Relaxed structures: WMoC2

In WMoC2, every Mo atom was replaced by V, Nb or Ta. Each began in the structure of WMoC2, and the atoms and the lattice relaxed within its symmetry.

WMoC2 (Pmm2), relaxed in LDA (VASP):
{"group": "Pmm2", "cell": {"a": 2.808, "b": 2.884, "c": 4.996}, "sites": [["C", "1c", 0.5, 0, 0.3326], ["C", "1d", 0.5, 0.5, 0.833], ["Mo", "1b", 0, 0.5, 0.499], ["W", "1a", 0, 0, 0.9999]]}

WMoC2 (Pmm2), relaxed in r2SCAN+SOC (our DFT code):
{"group": "Pmm2", "cell": {"a": 2.827, "b": 2.911, "c": 5.042}, "sites": [["C", "1c", 0.5, 0, 0.3309], ["C", "1d", 0.5, 0.5, 0.8348], ["Mo", "1b", 0, 0.5, 0.4988], ["W", "1a", 0, 0, 0]]}

WMoC2 (Pmm2), relaxed in r2SCAN-L (VASP):
{"group": "Pmm2", "cell": {"a": 2.84, "b": 2.922, "c": 5.061}, "sites": [["C", "1c", 0.5, 0, 0.3312], ["C", "1d", 0.5, 0.5, 0.8345], ["Mo", "1b", 0, 0.5, 0.4988], ["W", "1a", 0, 0, 0.0001]]}

WMoC2 (Pmm2), relaxed in HSE06 (our DFT code):
{"group": "Pmm2", "cell": {"a": 2.815, "b": 2.893, "c": 5.014}, "sites": [["C", "1c", 0.5, 0, 0.3318], ["C", "1d", 0.5, 0.5, 0.8337], ["Mo", "1b", 0, 0.5, 0.4989], ["W", "1a", 0, 0, 0.0001]]}

WMoC2 (Pmm2), relaxed in HISS (our DFT code):
{"group": "Pmm2", "cell": {"a": 2.804, "b": 2.882, "c": 4.995}, "sites": [["C", "1c", 0.5, 0, 0.3317], ["C", "1d", 0.5, 0.5, 0.8338], ["Mo", "1b", 0, 0.5, 0.4988], ["W", "1a", 0, 0, 0.0002]]}

WVC2 (Pmm2), relaxed in r2SCAN+SOC (our DFT code):
{"group": "Pmm2", "cell": {"a": 2.759, "b": 2.87, "c": 4.968}, "sites": [["C", "1c", 0.5, 0, 0.3378], ["C", "1d", 0.5, 0.5, 0.8271], ["V", "1b", 0, 0.5, 0.4968], ["W", "1a", 0, 0, 0.0028]]}

WVC2 (Pmm2), relaxed in r2SCAN-L (VASP):
{"group": "Pmm2", "cell": {"a": 2.775, "b": 2.881, "c": 4.983}, "sites": [["C", "1c", 0.5, 0, 0.3383], ["C", "1d", 0.5, 0.5, 0.8266], ["V", "1b", 0, 0.5, 0.497], ["W", "1a", 0, 0, 0.0026]]}

WVC2 (Pmm2), relaxed in HSE06 (our DFT code):
{"group": "Pmm2", "cell": {"a": 2.744, "b": 2.849, "c": 4.948}, "sites": [["C", "1c", 0.5, 0, 0.3395], ["C", "1d", 0.5, 0.5, 0.825], ["V", "1b", 0, 0.5, 0.4961], ["W", "1a", 0, 0, 0.004]]}

WVC2 (Pmm2), relaxed in HISS (our DFT code):
{"group": "Pmm2", "cell": {"a": 2.727, "b": 2.841, "c": 4.935}, "sites": [["C", "1c", 0.5, 0, 0.3398], ["C", "1d", 0.5, 0.5, 0.825], ["V", "1b", 0, 0.5, 0.4944], ["W", "1a", 0, 0, 0.0052]]}

WNbC2 (Pmm2), relaxed in LDA (VASP):
{"group": "Pmm2", "cell": {"a": 2.841, "b": 2.951, "c": 5.126}, "sites": [["C", "1c", 0.5, 0, 0.3208], ["C", "1d", 0.5, 0.5, 0.844], ["Nb", "1b", 0, 0.5, 0.498], ["W", "1a", 0, 0, 0.0017]]}

WNbC2 (Pmm2), relaxed in r2SCAN+SOC (our DFT code):
{"group": "Pmm2", "cell": {"a": 2.85, "b": 2.976, "c": 5.172}, "sites": [["C", "1c", 0.5, 0, 0.3216], ["C", "1d", 0.5, 0.5, 0.843], ["Nb", "1b", 0, 0.5, 0.4975], ["W", "1a", 0, 0, 0.0023]]}

WNbC2 (Pmm2), relaxed in r2SCAN-L (VASP):
{"group": "Pmm2", "cell": {"a": 2.863, "b": 2.984, "c": 5.182}, "sites": [["C", "1c", 0.5, 0, 0.3224], ["C", "1d", 0.5, 0.5, 0.8424], ["Nb", "1b", 0, 0.5, 0.4977], ["W", "1a", 0, 0, 0.0021]]}

WNbC2 (Pmm2), relaxed in HSE06 (our DFT code):
{"group": "Pmm2", "cell": {"a": 2.835, "b": 2.964, "c": 5.146}, "sites": [["C", "1c", 0.5, 0, 0.322], ["C", "1d", 0.5, 0.5, 0.8428], ["Nb", "1b", 0, 0.5, 0.4971], ["W", "1a", 0, 0, 0.0026]]}

WNbC2 (Pmm2), relaxed in HISS (our DFT code):
{"group": "Pmm2", "cell": {"a": 2.823, "b": 2.956, "c": 5.135}, "sites": [["C", "1c", 0.5, 0, 0.3218], ["C", "1d", 0.5, 0.5, 0.8431], ["Nb", "1b", 0, 0.5, 0.4964], ["W", "1a", 0, 0, 0.0032]]}

WTaC2 (Pmm2), relaxed in LDA (VASP):
{"group": "Pmm2", "cell": {"a": 2.836, "b": 2.946, "c": 5.104}, "sites": [["C", "1c", 0.5, 0, 0.3245], ["C", "1d", 0.5, 0.5, 0.8403], ["Ta", "1b", 0, 0.5, 0.4985], ["W", "1a", 0, 0, 0.0012]]}

WTaC2 (Pmm2), relaxed in r2SCAN+SOC (our DFT code):
{"group": "Pmm2", "cell": {"a": 2.85, "b": 2.974, "c": 5.151}, "sites": [["C", "1c", 0.5, 0, 0.3246], ["C", "1d", 0.5, 0.5, 0.8402], ["Ta", "1b", 0, 0.5, 0.4982], ["W", "1a", 0, 0, 0.0015]]}

WTaC2 (Pmm2), relaxed in r2SCAN-L (VASP):
{"group": "Pmm2", "cell": {"a": 2.866, "b": 2.984, "c": 5.168}, "sites": [["C", "1c", 0.5, 0, 0.3247], ["C", "1d", 0.5, 0.5, 0.8401], ["Ta", "1b", 0, 0.5, 0.4984], ["W", "1a", 0, 0, 0.0013]]}

WTaC2 (Pmm2), relaxed in HSE06 (our DFT code):
{"group": "Pmm2", "cell": {"a": 2.841, "b": 2.968, "c": 5.134}, "sites": [["C", "1c", 0.5, 0, 0.3239], ["C", "1d", 0.5, 0.5, 0.8414], ["Ta", "1b", 0, 0.5, 0.4974], ["W", "1a", 0, 0, 0.0019]]}

WTaC2 (Pmm2), relaxed in HISS (our DFT code):
{"group": "Pmm2", "cell": {"a": 2.829, "b": 2.96, "c": 5.12}, "sites": [["C", "1c", 0.5, 0, 0.3239], ["C", "1d", 0.5, 0.5, 0.8414], ["Ta", "1b", 0, 0.5, 0.4969], ["W", "1a", 0, 0, 0.0022]]}

WNbC2 (Pmm2), held on the lattice of WMoC2, relaxed in r2SCAN (our DFT code):
{"group": "Pmm2", "cell": {"a": 2.828, "b": 2.911, "c": 5.043}, "sites": [["C", "1c", 0.5, 0, 0.3228], ["C", "1d", 0.5, 0.5, 0.8423], ["Nb", "1b", 0, 0.5, 0.498], ["W", "1a", 0, 0, 0.0014]]}

WNbC2 (Pmm2), held on the lattice of WMoC2, relaxed in PBEsol (our DFT code):
{"group": "Pmm2", "cell": {"a": 2.817, "b": 2.895, "c": 5.014}, "sites": [["C", "1c", 0.5, 0, 0.3232], ["C", "1d", 0.5, 0.5, 0.842], ["Nb", "1b", 0, 0.5, 0.4982], ["W", "1a", 0, 0, 0.0011]]}

WNbC2 (Pmm2), held on the lattice of WMoC2, relaxed in LDA (VASP):
{"group": "Pmm2", "cell": {"a": 2.808, "b": 2.884, "c": 4.996}, "sites": [["C", "1c", 0.5, 0, 0.3222], ["C", "1d", 0.5, 0.5, 0.8431], ["Nb", "1b", 0, 0.5, 0.4984], ["W", "1a", 0, 0, 0.0009]]}

WNbC2 (Pmm2), held on the lattice of WMoC2, relaxed in r2SCAN+SOC (our DFT code):
{"group": "Pmm2", "cell": {"a": 2.827, "b": 2.911, "c": 5.042}, "sites": [["C", "1c", 0.5, 0, 0.3228], ["C", "1d", 0.5, 0.5, 0.8422], ["Nb", "1b", 0, 0.5, 0.498], ["W", "1a", 0, 0, 0.0015]]}

WNbC2 (Pmm2), held on the lattice of WMoC2, relaxed in r2SCAN-L (VASP):
{"group": "Pmm2", "cell": {"a": 2.84, "b": 2.922, "c": 5.061}, "sites": [["C", "1c", 0.5, 0, 0.3235], ["C", "1d", 0.5, 0.5, 0.8415], ["Nb", "1b", 0, 0.5, 0.4981], ["W", "1a", 0, 0, 0.0013]]}

WNbC2 (Pmm2), held on the lattice of WMoC2, relaxed in HSE06 (our DFT code):
{"group": "Pmm2", "cell": {"a": 2.815, "b": 2.893, "c": 5.014}, "sites": [["C", "1c", 0.5, 0, 0.3231], ["C", "1d", 0.5, 0.5, 0.8418], ["Nb", "1b", 0, 0.5, 0.4979], ["W", "1a", 0, 0, 0.0017]]}

WNbC2 (Pmm2), held on the lattice of WMoC2, relaxed in HISS (our DFT code):
{"group": "Pmm2", "cell": {"a": 2.804, "b": 2.882, "c": 4.995}, "sites": [["C", "1c", 0.5, 0, 0.323], ["C", "1d", 0.5, 0.5, 0.842], ["Nb", "1b", 0, 0.5, 0.4975], ["W", "1a", 0, 0, 0.002]]}
